Computed properties of CaY3In8 (R3m)

CaY3In8 was built from CaY3Al8 (R3m) by replacing Al by In.

How was it computed?
Structure relaxed by r2SCAN in the program VASP. Also run on that structure: revTPSS (VASP). Relaxed separately: PBEsol (VASP) and the machine-learned potential PET-OMAD-S.

Computing times, on virtual CPUs of a shared Intel Xeon server
Method | k-points | One run
r2SCAN (VASP) | 6×6×6 | 3 min on 16 CPUs
PBEsol (VASP) | 6×6×6 | 3.1 min on 4 CPUs
OFR2 (VASP) | 6×6×6 | 5.5 min on 4 CPUs
revTPSS (VASP) | 6×6×6 | 11 min on 4 CPUs
PET-OMAD-S | n/a | under 1 s on 1 CPU
One run is the wall time to compute the 12-atom cell from scratch, at fixed geometry with those k-points, plus any analysis of its bands, orbitals and charges, which differs between methods.

The density of states is a broadened average over interpolated bands, and can be 20% or more from the value at the Fermi level itself.

Where are the atoms?
data_CaY3In8
_symmetry_space_group_name_H-M 'R3m'
_symmetry_Int_Tables_number 160
_cell_length_a 6.011
_cell_length_b 6.011
_cell_length_c 29.298
_cell_angle_alpha 90
_cell_angle_beta 90
_cell_angle_gamma 120
loop_
_atom_site_label
_atom_site_fract_x
_atom_site_fract_y
_atom_site_fract_z
In1 0 0 0.3122
In2 0 0 0.8122
In3 0.0009 0.5004 0.063
In4 0.3323 0.1661 0.2281
Ca1 0 0 0.9999
Y1 0 0 0.1249
Y2 0 0 0.4995
Y3 0 0 0.6245

What does the calculation predict?
Method | Formation energy (eV/atom) | Volume per atom (Å³) | Bulk modulus (GPa) | Density of states within 0.4 eV of E_F (states/eV per atom)
r2SCAN | −0.473 | 25.46 | n/a | 0.51
PBEsol | −0.410 | 24.70 | n/a | 0.56
PET-OMAD-S | −0.415 | 24.64 | 59 | n/a
revTPSS | n/a | n/a | n/a | 0.56

It has no band gap in r2SCAN, and the states at the Fermi level are mainly Y d and In p.

What is known of its stability?
At 0 K, PET-OMAD-S finds no imaginary vibration in a supercell of 48 atoms.